Computed properties of TaNb3Co8 (P3m1)

The starting structure is that of NbCo2 (P6_3/mmc), with 1/4 of the Nb replaced by Ta in one ordered arrangement.

VASP relaxed the cell in PBEsol, with PBE PAW potentials (Co, Nb_sv, Ta_pv), a 450 eV cutoff, Gaussian smearing of 0.1 eV. That geometry also served for r2SCAN (VASP) and LDA (GPAW).

Computing times, on virtual CPUs of a shared server
Method | k-points | One run
PBEsol (VASP) | 8×8×4 | not given
LDA (GPAW) | 8×8×4 | 19 min on 8 CPUs
r2SCAN (VASP) | 8×8×4 | not given
One run is the wall time to compute the 12-atom cell from scratch, at fixed geometry with those k-points, plus any analysis of its bands, orbitals and charges, which differs between methods.

The density of states is a broadened average over interpolated bands, and can be 20% or more from the value at the Fermi level itself. The spins were started parallel.

data_TaNb3Co8
_symmetry_space_group_name_H-M 'P3m1'
_symmetry_Int_Tables_number 156
_cell_length_a 4.701
_cell_length_b 4.701
_cell_length_c 7.646
_cell_angle_alpha 90
_cell_angle_beta 90
_cell_angle_gamma 120
loop_
_atom_site_label
_atom_site_fract_x
_atom_site_fract_y
_atom_site_fract_z
Co1 0.3333 0.6667 0.4995
Co2 0.3333 0.6667 0.9996
Co3 0.1652 0.3304 0.2493
Co4 0.5013 0.0026 0.7505
Nb1 0.6667 0.3333 0.4355
Nb2 0 0 0.5647
Nb3 0.6667 0.3333 0.0663
Ta1 0 0 0.935

Property | PBEsol | r2SCAN | LDA
Formation energy (eV/atom) | −0.214 | n/a | n/a
Spin moment per atom (μB) | 0.19 | 0.85 | 0.00
Volume per atom (Å³) | 12.19 | n/a | n/a
Density of states within 0.4 eV of E_F (states/eV per atom) | 1.45 | 1.32 | 1.46

It has no band gap in PBEsol, and the states at the Fermi level are mainly Co d. With 10×10×5 k-points in place of 8×8×4, PBEsol gives a spin moment per atom of 0.15 μB.